Relaxed structures: K2CaCdSb2

A uniaxial stress strained K2CaCdSb2 along [100]. Positive strain is tensile. The atoms and the rest of the lattice relaxed, so that the only stress is the imposed one.

K2CaCdSb2 (P-4m2), relaxed in HSE06 (our DFT code):
{"group": "P-4m2", "cell": {"a": 4.999, "c": 8.412}, "sites": [["Ca", "1a", 0, 0, 0], ["Cd", "1b", 0.5, 0.5, 0], ["K", "2g", 0, 0.5, 0.3546], ["Sb", "2g", 0, 0.5, 0.7895]]}

K2CaCdSb2 (P-4m2), relaxed in AM05 (VASP):
{"group": "P-4m2", "cell": {"a": 4.955, "c": 8.381}, "sites": [["Ca", "1a", 0, 0, 0], ["Cd", "1b", 0.5, 0.5, 0], ["K", "2g", 0, 0.5, 0.3515], ["Sb", "2g", 0, 0.5, 0.789]]}

K2CaCdSb2 (P-4m2), relaxed in r2SCAN+rVV10+SOC (our DFT code):
{"group": "P-4m2", "cell": {"a": 4.952, "c": 8.315}, "sites": [["Ca", "1a", 0, 0, 0], ["Cd", "1b", 0.5, 0.5, 0], ["K", "2g", 0, 0.5, 0.3539], ["Sb", "2g", 0, 0.5, 0.7865]]}

K2CaCdSb2 (P-4m2), -1.2% uniaxial strain along [100], relaxed in HSE06 (our DFT code):
{"group": "Pmm2", "cell": {"a": 4.939, "b": 5.006, "c": 8.445}, "sites": [["Ca", "1a", 0, 0, 0.9992], ["Cd", "1d", 0.5, 0.5, 0.0005], ["K", "1b", 0, 0.5, 0.3544], ["K", "1c", 0.5, 0, 0.6443], ["Sb", "1b", 0, 0.5, 0.7897], ["Sb", "1c", 0.5, 0, 0.2118]]}

K2CaCdSb2 (P-4m2), -1.2% uniaxial strain along [100], relaxed in PBEsol (our DFT code):
{"group": "Pmm2", "cell": {"a": 4.864, "b": 4.93, "c": 8.342}, "sites": [["Ca", "1a", 0, 0, 0.9991], ["Cd", "1d", 0.5, 0.5, 0.0007], ["K", "1b", 0, 0.5, 0.3529], ["K", "1c", 0.5, 0, 0.6459], ["Sb", "1b", 0, 0.5, 0.7876], ["Sb", "1c", 0.5, 0, 0.2137]]}

K2CaCdSb2 (P-4m2), -1.2% uniaxial strain along [100], relaxed in r2SCAN (our DFT code):
{"group": "Pmm2", "cell": {"a": 4.929, "b": 4.996, "c": 8.417}, "sites": [["Ca", "1a", 0, 0, 0.9992], ["Cd", "1d", 0.5, 0.5, 0.0005], ["K", "1b", 0, 0.5, 0.3536], ["K", "1c", 0.5, 0, 0.6453], ["Sb", "1b", 0, 0.5, 0.7886], ["Sb", "1c", 0.5, 0, 0.2127]]}

K2CaCdSb2 (P-4m2), -1.2% uniaxial strain along [100], relaxed in AM05 (VASP):
{"group": "Pmm2", "cell": {"a": 4.895, "b": 4.962, "c": 8.416}, "sites": [["Ca", "1a", 0, 0, 0.9992], ["Cd", "1d", 0.5, 0.5, 0.0006], ["K", "1b", 0, 0.5, 0.3513], ["K", "1c", 0.5, 0, 0.6474], ["Sb", "1b", 0, 0.5, 0.7894], ["Sb", "1c", 0.5, 0, 0.2122]]}

K2CaCdSb2 (P-4m2), -1.2% uniaxial strain along [100], relaxed in r2SCAN+rVV10+SOC (our DFT code):
{"group": "Pmm2", "cell": {"a": 4.893, "b": 4.959, "c": 8.35}, "sites": [["Ca", "1a", 0, 0, 0.9991], ["Cd", "1d", 0.5, 0.5, 0.0006], ["K", "1b", 0, 0.5, 0.3539], ["K", "1c", 0.5, 0, 0.6451], ["Sb", "1b", 0, 0.5, 0.7866], ["Sb", "1c", 0.5, 0, 0.2147]]}

K2CaCdSb2 (P-4m2), +1.2% uniaxial strain along [100], relaxed in HSE06 (our DFT code):
{"group": "Pmm2", "cell": {"a": 4.994, "b": 5.059, "c": 8.379}, "sites": [["Ca", "1a", 0, 0, 0.9993], ["Cd", "1d", 0.5, 0.5, 0.0004], ["K", "1b", 0, 0.5, 0.3537], ["K", "1c", 0.5, 0, 0.6451], ["Sb", "1b", 0, 0.5, 0.7908], ["Sb", "1c", 0.5, 0, 0.2107]]}

K2CaCdSb2 (P-4m2), +1.2% uniaxial strain along [100], relaxed in PBEsol (our DFT code):
{"group": "Pmm2", "cell": {"a": 4.917, "b": 4.982, "c": 8.276}, "sites": [["Ca", "1a", 0, 0, 0.9992], ["Cd", "1d", 0.5, 0.5, 0.0006], ["K", "1b", 0, 0.5, 0.352], ["K", "1c", 0.5, 0, 0.6469], ["Sb", "1b", 0, 0.5, 0.7888], ["Sb", "1c", 0.5, 0, 0.2126]]}

K2CaCdSb2 (P-4m2), +1.2% uniaxial strain along [100], relaxed in r2SCAN (our DFT code):
{"group": "Pmm2", "cell": {"a": 4.983, "b": 5.049, "c": 8.35}, "sites": [["Ca", "1a", 0, 0, 0.9993], ["Cd", "1d", 0.5, 0.5, 0.0004], ["K", "1b", 0, 0.5, 0.3526], ["K", "1c", 0.5, 0, 0.6463], ["Sb", "1b", 0, 0.5, 0.7898], ["Sb", "1c", 0.5, 0, 0.2116]]}

K2CaCdSb2 (P-4m2), +1.2% uniaxial strain along [100], relaxed in AM05 (VASP):
{"group": "Pmm2", "cell": {"a": 4.949, "b": 5.014, "c": 8.347}, "sites": [["Ca", "1a", 0, 0, 0.9993], ["Cd", "1d", 0.5, 0.5, 0.0004], ["K", "1b", 0, 0.5, 0.3505], ["K", "1c", 0.5, 0, 0.6482], ["Sb", "1b", 0, 0.5, 0.7904], ["Sb", "1c", 0.5, 0, 0.2111]]}

K2CaCdSb2 (P-4m2), +1.2% uniaxial strain along [100], relaxed in r2SCAN+rVV10+SOC (our DFT code):
{"group": "Pmm2", "cell": {"a": 4.946, "b": 5.012, "c": 8.282}, "sites": [["Ca", "1a", 0, 0, 0.9992], ["Cd", "1d", 0.5, 0.5, 0.0005], ["K", "1b", 0, 0.5, 0.3528], ["K", "1c", 0.5, 0, 0.6462], ["Sb", "1b", 0, 0.5, 0.7877], ["Sb", "1c", 0.5, 0, 0.2136]]}

K2CaCdSb2 (P-4m2), +2.4% uniaxial strain along [100], relaxed in HSE06 (our DFT code):
{"group": "Pmm2", "cell": {"a": 4.989, "b": 5.119, "c": 8.347}, "sites": [["Ca", "1a", 0, 0, 0.9987], ["Cd", "1d", 0.5, 0.5, 0.0007], ["K", "1b", 0, 0.5, 0.3528], ["K", "1c", 0.5, 0, 0.6449], ["Sb", "1b", 0, 0.5, 0.7921], ["Sb", "1c", 0.5, 0, 0.2108]]}

K2CaCdSb2 (P-4m2), +2.4% uniaxial strain along [100], relaxed in PBEsol (our DFT code):
{"group": "Pmm2", "cell": {"a": 4.912, "b": 5.041, "c": 8.243}, "sites": [["Ca", "1a", 0, 0, 0.9985], ["Cd", "1d", 0.5, 0.5, 0.001], ["K", "1b", 0, 0.5, 0.351], ["K", "1c", 0.5, 0, 0.6467], ["Sb", "1b", 0, 0.5, 0.7901], ["Sb", "1c", 0.5, 0, 0.2127]]}

K2CaCdSb2 (P-4m2), +2.4% uniaxial strain along [100], relaxed in r2SCAN (our DFT code):
{"group": "Pmm2", "cell": {"a": 4.978, "b": 5.109, "c": 8.317}, "sites": [["Ca", "1a", 0, 0, 0.9987], ["Cd", "1d", 0.5, 0.5, 0.0007], ["K", "1b", 0, 0.5, 0.3516], ["K", "1c", 0.5, 0, 0.6462], ["Sb", "1b", 0, 0.5, 0.7911], ["Sb", "1c", 0.5, 0, 0.2117]]}

K2CaCdSb2 (P-4m2), +2.4% uniaxial strain along [100], relaxed in AM05 (VASP):
{"group": "Pmm2", "cell": {"a": 4.944, "b": 5.074, "c": 8.315}, "sites": [["Ca", "1a", 0, 0, 0.9987], ["Cd", "1d", 0.5, 0.5, 0.0008], ["K", "1b", 0, 0.5, 0.3495], ["K", "1c", 0.5, 0, 0.648], ["Sb", "1b", 0, 0.5, 0.7917], ["Sb", "1c", 0.5, 0, 0.2113]]}

K2CaCdSb2 (P-4m2), +2.4% uniaxial strain along [100], relaxed in r2SCAN+rVV10+SOC (our DFT code):
{"group": "Pmm2", "cell": {"a": 4.941, "b": 5.071, "c": 8.249}, "sites": [["Ca", "1a", 0, 0, 0.9984], ["Cd", "1d", 0.5, 0.5, 0.0009], ["K", "1b", 0, 0.5, 0.3518], ["K", "1c", 0.5, 0, 0.6463], ["Sb", "1b", 0, 0.5, 0.789], ["Sb", "1c", 0.5, 0, 0.2136]]}

K2CaCdSb2 (P-4m2), +2.4% uniaxial strain along [100], other dimensions held, relaxed in HSE06 (our DFT code):
{"group": "Pmm2", "cell": {"a": 4.999, "b": 5.119, "c": 8.412}, "sites": [["Ca", "1a", 0, 0, 0.9989], ["Cd", "1d", 0.5, 0.5, 0.0006], ["K", "1b", 0, 0.5, 0.3525], ["K", "1c", 0.5, 0, 0.6451], ["Sb", "1b", 0, 0.5, 0.793], ["Sb", "1c", 0.5, 0, 0.2098]]}

K2CaCdSb2 (P-4m2), +2.4% uniaxial strain along [100], other dimensions held, relaxed in PBEsol (our DFT code):
{"group": "Pmm2", "cell": {"a": 4.923, "b": 5.041, "c": 8.309}, "sites": [["Ca", "1a", 0, 0, 0.9987], ["Cd", "1d", 0.5, 0.5, 0.0009], ["K", "1b", 0, 0.5, 0.3508], ["K", "1c", 0.5, 0, 0.6469], ["Sb", "1b", 0, 0.5, 0.791], ["Sb", "1c", 0.5, 0, 0.2117]]}

K2CaCdSb2 (P-4m2), +2.4% uniaxial strain along [100], other dimensions held, relaxed in r2SCAN (our DFT code):
{"group": "Pmm2", "cell": {"a": 4.989, "b": 5.109, "c": 8.383}, "sites": [["Ca", "1a", 0, 0, 0.9989], ["Cd", "1d", 0.5, 0.5, 0.0006], ["K", "1b", 0, 0.5, 0.3515], ["K", "1c", 0.5, 0, 0.6463], ["Sb", "1b", 0, 0.5, 0.7919], ["Sb", "1c", 0.5, 0, 0.2108]]}

K2CaCdSb2 (P-4m2), +2.4% uniaxial strain along [100], other dimensions held, relaxed in AM05 (VASP):
{"group": "Pmm2", "cell": {"a": 4.955, "b": 5.074, "c": 8.382}, "sites": [["Ca", "1a", 0, 0, 0.9989], ["Cd", "1d", 0.5, 0.5, 0.0007], ["K", "1b", 0, 0.5, 0.349], ["K", "1c", 0.5, 0, 0.6484], ["Sb", "1b", 0, 0.5, 0.7927], ["Sb", "1c", 0.5, 0, 0.2102]]}

K2CaCdSb2 (P-4m2), +2.4% uniaxial strain along [100], other dimensions held, relaxed in r2SCAN+rVV10+SOC (our DFT code):
{"group": "Pmm2", "cell": {"a": 4.953, "b": 5.071, "c": 8.316}, "sites": [["Ca", "1a", 0, 0, 0.9987], ["Cd", "1d", 0.5, 0.5, 0.0008], ["K", "1b", 0, 0.5, 0.3519], ["K", "1c", 0.5, 0, 0.6462], ["Sb", "1b", 0, 0.5, 0.7898], ["Sb", "1c", 0.5, 0, 0.2126]]}
